Relaxed structures: PtSeTe

Films of PtSeTe with (010) faces were cut to different thicknesses. Each has the bulk's composition, and bare surfaces. Indices refer to the conventional cell of the ordered crystal (Cm). On the hexagonal axes of the simpler crystal in which Se and Te aren't told apart, (010) is of the type {11-20}. The in-plane lattice was held at the bulk's, and all atoms relaxed.

The (010) surface of PtSeTe (Cm), 3.9 Å film, relaxed in PBEsol:
18
Lattice="8.4688 -0.0081 0 -0.6254 12.0438 0 0 0 14.9547" pbc="T T F"
Te 5.254 11.785 5.742
Se 0.349 1.935 5.819
Te 1.655 11.522 6.125
Se 7.986 4.34 6.185
Pt 2.666 2.018 6.381
Te 3.238 4.522 6.453
Pt 7.615 11.716 6.804
Se 5.007 1.981 6.931
Pt 5.761 4.336 7.099
Pt 5.448 10.358 7.856
Se 4.695 8.003 8.024
Pt 7.927 5.695 8.15
Te 2.925 10.544 8.502
Pt 2.353 8.04 8.574
Te 1.967 5.5 8.83
Se 7.674 10.362 8.77
Se 0.036 7.957 9.136
Te 5.566 5.763 9.212

The (010) surface of PtSeTe (Cm), 5.9 Å film, relaxed in PBEsol:
27
Lattice="8.4688 -0.0081 0 -0.6254 12.0438 0 0 0 16.9094" pbc="T T F"
Te 3.764 4.327 6.532
Te 1.058 11.698 6.486
Te 6.586 0.359 6.551
Se 7.352 3.74 6.686
Pt -0.303 6.023 6.714
Se 4.171 7.749 6.694
Se 0.569 8.267 6.725
Pt 2.696 2.001 6.824
Pt 5.159 9.961 6.79
Pt 8.401 -0.003 8.455
Se 4.648 1.606 8.455
Se 0.85 2.437 8.455
Pt 5.573 4.012 8.455
Te 1.646 5.462 8.455
Te 6.248 6.559 8.455
Pt 2.377 8.008 8.455
Se 6.978 9.591 8.455
Te 3.143 10.543 8.455
Pt 2.696 2.001 10.085
Pt 5.159 9.961 10.12
Se 7.352 3.74 10.223
Pt -0.303 6.023 10.196
Se 4.171 7.749 10.216
Se 0.569 8.267 10.184
Te 6.586 0.359 10.358
Te 3.764 4.327 10.377
Te 1.058 11.698 10.423

The (010) surface of PtSeTe (Cm), 7.8 Å film, relaxed in PBEsol:
36
Lattice="8.4688 -0.0081 0 -0.6254 12.0438 0 0 0 18.8641" pbc="T T F"
Te 7.092 0.186 6.28
Te 0.878 11.781 6.301
Se 6.759 3.964 6.378
Te 3.909 4.249 6.39
Se 0.738 8.101 6.596
Pt 7.98 6.029 6.699
Se 4.198 7.822 6.672
Pt 2.652 2.028 6.79
Pt 5.339 9.941 6.761
Te 1.478 5.512 8.388
Pt 2.434 7.984 8.45
Te 3.316 10.481 8.38
Se 4.47 1.7 8.563
Se 1.007 2.272 8.624
Pt 5.414 4.046 8.566
Te 6.245 6.536 8.569
Se 6.948 9.689 8.586
Pt -0.579 12.023 8.558
Se 0.695 8.294 10.24
Te 6.557 0.514 10.296
Se 7.261 3.668 10.278
Pt -0.267 6.001 10.306
Se 4.157 7.722 10.302
Pt 5.101 10.068 10.298
Pt 2.747 1.962 10.415
Te 3.629 4.459 10.485
Te 1.165 11.534 10.477
Pt 5.652 3.919 12.104
Pt 2.339 8.05 12.074
Pt 8.292 0.007 12.165
Se 4.511 1.8 12.192
Se 1.051 2.079 12.268
Se 6.446 9.986 12.486
Te 3.596 10.27 12.475
Te 1.191 5.759 12.563
Te 6.779 6.208 12.584
